Cubic Tl6NI3 from first principles

The starting structure is that of Li6NBr3 (Fm-3m), with Li replaced by Tl and Br replaced by I.

Method
The geometry is from PBEsol (VASP, 520 eV cutoff) under symmetry constraints. Values from the machine-learned potential PET-MAD-S 1.6 follow a separate relaxation.

Computing times, on virtual CPUs of a shared server
Method | k-points | One run
PBEsol (VASP) | 4×4×4 | 4.1 min on 1 CPU
LAK (VASP) | 4×4×4 | 8.8 min on 2 CPUs
PET-MAD-S 1.6 | n/a | under 1 s on 1 CPU
One run is the wall time to compute the 10-atom cell from scratch, at fixed geometry with those k-points, plus any analysis of its bands, orbitals and charges, which differs between methods.

A machine-learned potential finds that this structure, once disturbed, distorts and gains at least 199 meV per atom. The formation energy's elemental references include the I2 molecule.

Structure
{"space_group": "Fm-3m (No. 225)", "abc_angstrom": [11.618, 11.618, 11.618], "angles": [90, 90, 90], "sites": [["N", "4b", 0, 0, 0.5], ["I", "8c", 0.25, 0.25, 0.25], ["I", "4a", 0, 0, 0], ["Tl", "24e", 0, 0, 0.2829]]}

Tl has 5 I at 3.29 to 4.13 and 1 N at 2.52 Å.

Properties
Method | Formation energy (eV/atom) | Volume per atom (Å³)
PBEsol | 0.047 | 39.20
PET-MAD-S 1.6 | −0.100 | 41.60

It has no band gap in PBEsol.

Stability
At 0 K, PET-MAD-S 1.6 finds it unstable, with imaginary vibration at the zone centre (down to 107i cm⁻¹). In PBEsol it is unstable against its elements.